Relaxed structures: PbSe

Hydrostatic pressure was applied to PbSe. The atoms and the lattice relaxed at each pressure.

PbSe (Fm-3m), at 1 GPa, relaxed in r2SCAN (VASP):
{"group": "Fm-3m", "cell": {"a": 6.141}, "sites": [["Pb", "4a", 0, 0, 0], ["Se", "4b", 0, 0, 0.5]]}

PbSe (Fm-3m), at 1 GPa, relaxed in LDA (Quantum ESPRESSO):
{"group": "Fm-3m", "cell": {"a": 6.0}, "sites": [["Pb", "4a", 0, 0, 0], ["Se", "4b", 0, 0, 0.5]]}

PbSe (Fm-3m), at 2 GPa, relaxed in LDA (Quantum ESPRESSO):
{"group": "Fm-3m", "cell": {"a": 5.968}, "sites": [["Pb", "4a", 0, 0, 0], ["Se", "4b", 0, 0, 0.5]]}

PbSe (Fm-3m), at 4 GPa, relaxed in LDA (Quantum ESPRESSO):
{"group": "Fm-3m", "cell": {"a": 5.912}, "sites": [["Pb", "4a", 0, 0, 0], ["Se", "4b", 0, 0, 0.5]]}
